Crystal record: Pd2BiAs (P-6m2)

This crystal was modelled from Pd2BiSb (P-6m2; itself made from BiPd by substitution) by replacing Sb by As.

Our DFT code relaxed the cell in PBE, with our DFT code's soft PAW datasets, plane waves to 420 eV, Gaussian smearing of 0.1 eV. A copy was also relaxed with the machine-learned potential PET-OMAD-S, LAK (VASP) and vdW-DF-cx (VASP).

Computing times, on virtual CPUs of a shared Intel Xeon (Granite Rapids) server
Method | k-points | One run
PBE (our DFT code) | 10×10×6 | 58 s on 1 CPU
vdW-DF-cx (VASP) | 10×10×6 | not given
LAK (VASP) | 10×10×6 | not given
PET-OMAD-S | n/a | under 1 s on 1 CPU
One run is the wall time to compute the 4-atom cell from scratch, at fixed geometry with those k-points, plus any analysis of its bands, orbitals and charges, which differs between methods.

A machine-learned potential finds that this structure, once disturbed, distorts and gains at least 67 meV per atom. The density of states is a broadened average over interpolated bands, and can be 20% or more from the value at the Fermi level itself.

data_Pd2BiAs
_symmetry_space_group_name_H-M 'P-6m2'
_symmetry_Int_Tables_number 187
_cell_length_a 4.007
_cell_length_b 4.007
_cell_length_c 5.936
_cell_angle_alpha 90
_cell_angle_beta 90
_cell_angle_gamma 120
loop_
_atom_site_label
_atom_site_fract_x
_atom_site_fract_y
_atom_site_fract_z
Pd1 0.6667 0.3333 0.229
As1 0 0 0
Bi1 0.3333 0.6667 0.5

At 0 K, PBE finds no imaginary vibration at the zone centre, though PET-OMAD-S finds it unstable, with imaginary vibration in a supercell of 32 atoms (down to 43i cm⁻¹).

Property | Method and value
Formation energy (eV/atom) | PBE gives −0.244, PET-OMAD-S gives −0.261, vdW-DF-cx gives −0.237
Volume per atom (Å³) | PBE gives 20.63, PET-OMAD-S gives 19.64, LAK gives 21.84, vdW-DF-cx gives 19.83
Bulk modulus (GPa) | PBE gives 102, PET-OMAD-S gives 117
Density of states at E_F (states/eV per atom) | PBE gives 0.45, LAK gives 0.52, vdW-DF-cx gives 0.43
Shear modulus (GPa) | PBE gives 14, PET-OMAD-S gives 12
Debye temperature from elasticity (K) | PBE gives 144, PET-OMAD-S gives 132
Highest phonon at Γ (cm⁻¹) | PBE gives 174, PET-OMAD-S gives 191

It has no band gap in PBE.